Computed properties of CoPd3B2 (Fmm2)

This crystal was modelled from CoNi3B2 (Fmm2; itself made from Ni2B by substitution) by replacing Ni by Pd.

Method
We optimised the atoms and lattice with plane-wave PBE in Quantum ESPRESSO, keeping the symmetry. We then ran TPSS (Quantum ESPRESSO) on the result. For comparison we relaxed it with the machine-learned potential MACE-MPA-0.

Computing times, on virtual CPUs of a shared server
Method | k-points | One run
PBE (Quantum ESPRESSO) | 12×12×12 | 2.2 min on 16 CPUs
TPSS (Quantum ESPRESSO) | 12×12×12 | 21 min on 16 CPUs
MACE-MPA-0 | n/a | under 1 s on 1 CPU
One run is the wall time to compute the 6-atom cell from scratch, at fixed geometry with those k-points, plus any analysis of its bands, orbitals and charges, which differs between methods.

A machine-learned potential finds that this structure, once disturbed, distorts and gains at least 63 meV per atom. The density of states is a broadened average over interpolated bands, and can be 20% or more from the value at the Fermi level itself. Bulk CoPd3B2 was computed with parallel spins. At its relaxed geometry under PBE, one antiparallel start ends about 45 meV per magnetic atom higher, and no other order was tried.

Properties
Method | Formation energy (eV/atom) | Spin moment per atom (μB) | Volume per atom (Å³) | Density of states at E_F (states/eV per atom)
PBE | −0.003 | 0.21 | 11.24 | 0.63
MACE-MPA-0 | −0.033 | n/a | 11.25 | n/a
TPSS | n/a | 0.00 | n/a | 0.70

It has no band gap in PBE, and the states at the Fermi level are mainly Co d and Pd d.

Stability
At 0 K, MACE-MPA-0 finds it unstable, with imaginary vibration at the zone centre (down to 145i cm⁻¹).

Structure
{"space_group": "Fmm2 (No. 42)", "abc_angstrom": [4.706, 7.595, 7.546], "angles": [90, 90, 90], "sites": [["B", "8b", 0.25, 0.25, 0.2559], ["Co", "4a", 0, 0, 0.3204], ["Pd", "8c", 0, 0.3271, 0.4997], ["Pd", "4a", 0, 0, 0.6683]]}